Relaxed structures: GaAl3Sb4

One point defect at a time was put into GaAl3Sb4: Sb-on-Al antisite (site 3 of 3); Sb vacancy (site 3 of 4). The perfect cell has 32 atoms. Its lattice was held, and the atoms relaxed.

GaAl3Sb4 (P1), relaxed in PBE (VASP):
32
Lattice="5.9704 -2.2041 7.5026 7.3011 6.6122 -0.0031 -8.6318 2.2041 7.5089" pbc="T T T"
Ga 0.001 0 0
Sb 0.662 2.204 1.406
Al 3.32 2.204 1.872
Sb 3.977 4.408 3.281
Al -0.668 2.205 3.755
Al 6.633 4.409 3.752
Sb -0.003 0.001 5.162
Sb 7.298 2.205 5.159
Sb -0.003 4.409 5.162
Al 2.655 0 5.63
Al -4.646 2.204 5.633
Al 2.655 4.408 5.63
Sb 3.319 2.204 7.034
Sb -3.982 4.408 7.037
Sb 10.62 4.408 7.031
Sb 3.319 6.612 7.034
Ga -1.33 0 7.506
Ga 5.971 2.204 7.502
Ga -1.33 4.408 7.506
Sb -0.668 2.204 8.912
Sb 6.633 4.408 8.908
Sb -0.668 6.612 8.912
Al 1.989 2.204 9.377
Al 9.29 4.408 9.374
Al 1.989 6.612 9.377
Sb 2.646 0 10.786
Sb -4.655 2.204 10.79
Sb 2.646 4.408 10.786
Al -1.999 2.205 11.26
Al 5.302 4.409 11.257
Sb -1.333 0.001 12.668
Al 1.324 4.408 13.136

A neutral Sb-on-Al antisite (site 3 of 3) in GaAl3Sb4 (P1), 32-atom cell, relaxed in PBE (VASP):
32
Lattice="5.9704 -2.2041 7.5026 7.3011 6.6122 -0.0031 -8.6318 2.2041 7.5089" pbc="T T T"
Sb 0.646 2.193 1.409
Al 3.301 2.218 1.805
Sb 3.939 4.364 3.282
Al -0.701 2.244 3.743
Al 6.58 4.376 3.728
Sb -0.264 -0.003 5.128
Sb 7.301 2.21 5.153
Sb -0.005 4.41 5.176
Sb 2.657 0.001 5.615
Al -4.647 2.208 5.636
Al 2.649 4.427 5.626
Sb -3.986 4.413 7.001
Sb 3.29 6.616 7.023
Sb 3.407 2.394 7.171
Sb 10.68 4.218 7.175
Ga 6.048 2.22 7.526
Ga -1.346 4.419 7.504
Ga -1.279 8.796 7.518
Ga 5.918 6.613 7.551
Sb -0.654 2.219 8.887
Sb 6.659 4.423 8.925
Sb -0.671 6.599 8.93
Al 1.978 6.561 9.347
Al 1.976 2.231 9.412
Al 9.294 4.405 9.445
Sb -4.513 2.196 10.546
Sb 2.632 0.027 10.789
Sb 2.668 4.419 10.802
Al -1.934 2.204 11.245
Al 5.319 4.401 11.262
Sb -1.329 -0.002 12.664
Al 1.32 4.39 13.114

A neutral Sb vacancy (site 3 of 4) in GaAl3Sb4 (P1), 32-atom cell, relaxed in PBE (VASP):
31
Lattice="5.9704 -2.2041 7.5026 7.3011 6.6122 -0.0031 -8.6318 2.2041 7.5089" pbc="T T T"
Ga 7.3 6.59 0.036
Sb 0.744 2.21 1.429
Al 3.455 2.291 1.981
Sb 4.292 4.495 3.416
Al -0.821 2.613 3.547
Al 7.094 4.852 4.222
Sb 7.311 2.267 5.187
Sb 0.006 4.499 5.244
Al 2.194 -0.277 5.438
Al 2.698 4.347 5.605
Al -4.651 2.147 5.69
Sb 3.127 1.995 6.902
Sb 10.581 4.393 7.029
Sb 3.395 6.535 7.011
Ga 6.173 6.469 7.049
Sb -3.962 4.368 7.08
Ga 5.85 2.145 7.472
Ga -1.326 4.398 7.646
Sb -0.738 2.047 8.824
Sb 6.594 4.376 8.858
Sb -0.647 6.655 9.06
Al 1.912 2.21 9.318
Al 2.036 6.623 9.339
Al 9.268 4.29 9.39
Sb 2.54 -0.03 10.767
Sb -4.707 2.192 10.818
Sb 2.613 4.394 10.773
Al -2.03 2.252 11.249
Al 5.275 4.46 11.224
Sb -1.345 0.043 12.685
Al 1.335 4.352 13.177
